Relaxed structures: Cd4SSe2Te

In Cd4SSe2Te, every Cd atom was replaced by Zn or Hg. Each began in the structure of Cd4SSe2Te, and the atoms and the lattice relaxed within its symmetry.

Cd4SSe2Te (P3m1), relaxed in r2SCAN (our DFT code):
{"group": "P3m1", "cell": {"a": 4.368, "c": 14.268}, "sites": [["Cd", "1a", 0, 0, 0.2702], ["Cd", "1a", 0, 0, 0.7433], ["Cd", "1c", "2/3", "1/3", 0.4967], ["Cd", "1c", "2/3", "1/3", 0.9905], ["S", "1a", 0, 0, 0.4483], ["Se", "1a", 0, 0, 0.9299], ["Se", "1c", "2/3", "1/3", 0.6835], ["Te", "1c", "2/3", "1/3", 0.1892]]}

Cd4SSe2Te (P3m1), relaxed in LDA (GPAW):
{"group": "P3m1", "cell": {"a": 4.261, "c": 13.975}, "sites": [["Cd", "1a", 0, 0, 0.2704], ["Cd", "1a", 0, 0, 0.7437], ["Cd", "1c", "2/3", "1/3", 0.4965], ["Cd", "1c", "2/3", "1/3", 0.9912], ["S", "1a", 0, 0, 0.448], ["Se", "1a", 0, 0, 0.9301], ["Se", "1c", "2/3", "1/3", 0.6831], ["Te", "1c", "2/3", "1/3", 0.1889]]}

Zn4SSe2Te (P3m1), relaxed in r2SCAN (our DFT code):
{"group": "P3m1", "cell": {"a": 4.034, "c": 13.253}, "sites": [["S", "1a", 0, 0, 0.4465], ["Se", "1a", 0, 0, 0.9296], ["Se", "1c", "2/3", "1/3", 0.6829], ["Te", "1c", "2/3", "1/3", 0.1898], ["Zn", "1a", 0, 0, 0.271], ["Zn", "1a", 0, 0, 0.744], ["Zn", "1c", "2/3", "1/3", 0.497], ["Zn", "1c", "2/3", "1/3", 0.9908]]}

Zn4SSe2Te (P3m1), relaxed in LDA (GPAW):
{"group": "P3m1", "cell": {"a": 3.95, "c": 13.001}, "sites": [["S", "1a", 0, 0, 0.4466], ["Se", "1a", 0, 0, 0.9298], ["Se", "1c", "2/3", "1/3", 0.6828], ["Te", "1c", "2/3", "1/3", 0.1896], ["Zn", "1a", 0, 0, 0.2711], ["Zn", "1a", 0, 0, 0.7441], ["Zn", "1c", "2/3", "1/3", 0.4966], ["Zn", "1c", "2/3", "1/3", 0.9913]]}

Hg4SSe2Te (P3m1), relaxed in r2SCAN (our DFT code):
{"group": "P3m1", "cell": {"a": 4.393, "c": 14.411}, "sites": [["Hg", "1a", 0, 0, 0.2697], ["Hg", "1a", 0, 0, 0.7439], ["Hg", "1c", "2/3", "1/3", 0.4966], ["Hg", "1c", "2/3", "1/3", 0.9923], ["S", "1a", 0, 0, 0.4469], ["Se", "1a", 0, 0, 0.9301], ["Se", "1c", "2/3", "1/3", 0.6831], ["Te", "1c", "2/3", "1/3", 0.1891]]}

Hg4SSe2Te (P3m1), relaxed in LDA (GPAW):
{"group": "P3m1", "cell": {"a": 4.309, "c": 14.137}, "sites": [["Hg", "1a", 0, 0, 0.2695], ["Hg", "1a", 0, 0, 0.7438], ["Hg", "1c", "2/3", "1/3", 0.4958], ["Hg", "1c", "2/3", "1/3", 0.9929], ["S", "1a", 0, 0, 0.4471], ["Se", "1a", 0, 0, 0.9305], ["Se", "1c", "2/3", "1/3", 0.6829], ["Te", "1c", "2/3", "1/3", 0.1892]]}

Hg4SSe2Te (P3m1), held on the lattice of Cd4SSe2Te, relaxed in r2SCAN (our DFT code):
{"group": "P3m1", "cell": {"a": 4.367, "c": 14.268}, "sites": [["Hg", "1a", 0, 0, 0.2698], ["Hg", "1a", 0, 0, 0.7435], ["Hg", "1c", "2/3", "1/3", 0.496], ["Hg", "1c", "2/3", "1/3", 0.992], ["S", "1a", 0, 0, 0.4477], ["Se", "1a", 0, 0, 0.9303], ["Se", "1c", "2/3", "1/3", 0.6833], ["Te", "1c", "2/3", "1/3", 0.1891]]}

Hg4SSe2Te (P3m1), held on the lattice of Cd4SSe2Te, relaxed in LDA (GPAW):
{"group": "P3m1", "cell": {"a": 4.261, "c": 13.975}, "sites": [["Hg", "1a", 0, 0, 0.2702], ["Hg", "1a", 0, 0, 0.7436], ["Hg", "1c", "2/3", "1/3", 0.4952], ["Hg", "1c", "2/3", "1/3", 0.9927], ["S", "1a", 0, 0, 0.4481], ["Se", "1a", 0, 0, 0.9303], ["Se", "1c", "2/3", "1/3", 0.6828], ["Te", "1c", "2/3", "1/3", 0.1888]]}
